Relaxed structures: CdO

Biaxial strain was applied to CdO in the (001) plane. Positive strain is tensile. The atoms and the rest of the lattice relaxed, so that the only stress is the imposed one.

CdO (Fm-3m), -1.6% biaxial strain in the (001) plane, relaxed in r2SCAN (VASP):
{"group": "I4/mmm", "cell": {"a": 3.287, "c": 4.803}, "sites": [["Cd", "2b", 0, 0, 0.5], ["O", "2a", 0, 0, 0]]}

CdO (Fm-3m), -1.6% biaxial strain in the (001) plane, relaxed in PBEsol (Quantum ESPRESSO):
{"group": "I4/mmm", "cell": {"a": 3.272, "c": 4.785}, "sites": [["Cd", "2b", 0, 0, 0.5], ["O", "2a", 0, 0, 0]]}

CdO (Fm-3m), -0.8% biaxial strain in the (001) plane, relaxed in r2SCAN (VASP):
{"group": "I4/mmm", "cell": {"a": 3.314, "c": 4.763}, "sites": [["Cd", "2b", 0, 0, 0.5], ["O", "2a", 0, 0, 0]]}

CdO (Fm-3m), -0.8% biaxial strain in the (001) plane, relaxed in PBEsol (Quantum ESPRESSO):
{"group": "I4/mmm", "cell": {"a": 3.299, "c": 4.743}, "sites": [["Cd", "2b", 0, 0, 0.5], ["O", "2a", 0, 0, 0]]}

CdO (Fm-3m), +0.8% biaxial strain in the (001) plane, relaxed in r2SCAN (VASP):
{"group": "I4/mmm", "cell": {"a": 3.367, "c": 4.688}, "sites": [["Cd", "2b", 0, 0, 0.5], ["O", "2a", 0, 0, 0]]}

CdO (Fm-3m), +0.8% biaxial strain in the (001) plane, relaxed in PBEsol (Quantum ESPRESSO):
{"group": "I4/mmm", "cell": {"a": 3.352, "c": 4.665}, "sites": [["Cd", "2a", 0, 0, 0], ["O", "2b", 0, 0, 0.5]]}

CdO (Fm-3m), +1.6% biaxial strain in the (001) plane, relaxed in r2SCAN (VASP):
{"group": "I4/mmm", "cell": {"a": 3.394, "c": 4.653}, "sites": [["Cd", "2b", 0, 0, 0.5], ["O", "2a", 0, 0, 0]]}

CdO (Fm-3m), +1.6% biaxial strain in the (001) plane, relaxed in PBEsol (Quantum ESPRESSO):
{"group": "I4/mmm", "cell": {"a": 3.379, "c": 4.629}, "sites": [["Cd", "2b", 0, 0, 0.5], ["O", "2a", 0, 0, 0]]}

CdO (Fm-3m), +1.6% biaxial strain in the (001) plane, other dimensions held, relaxed in r2SCAN (VASP):
{"group": "I4/mmm", "cell": {"a": 3.394, "c": 4.725}, "sites": [["Cd", "2b", 0, 0, 0.5], ["O", "2a", 0, 0, 0]]}

CdO (Fm-3m), +1.6% biaxial strain in the (001) plane, other dimensions held, relaxed in PBEsol (Quantum ESPRESSO):
{"group": "I4/mmm", "cell": {"a": 3.379, "c": 4.703}, "sites": [["Cd", "2a", 0, 0, 0], ["O", "2b", 0, 0, 0.5]]}
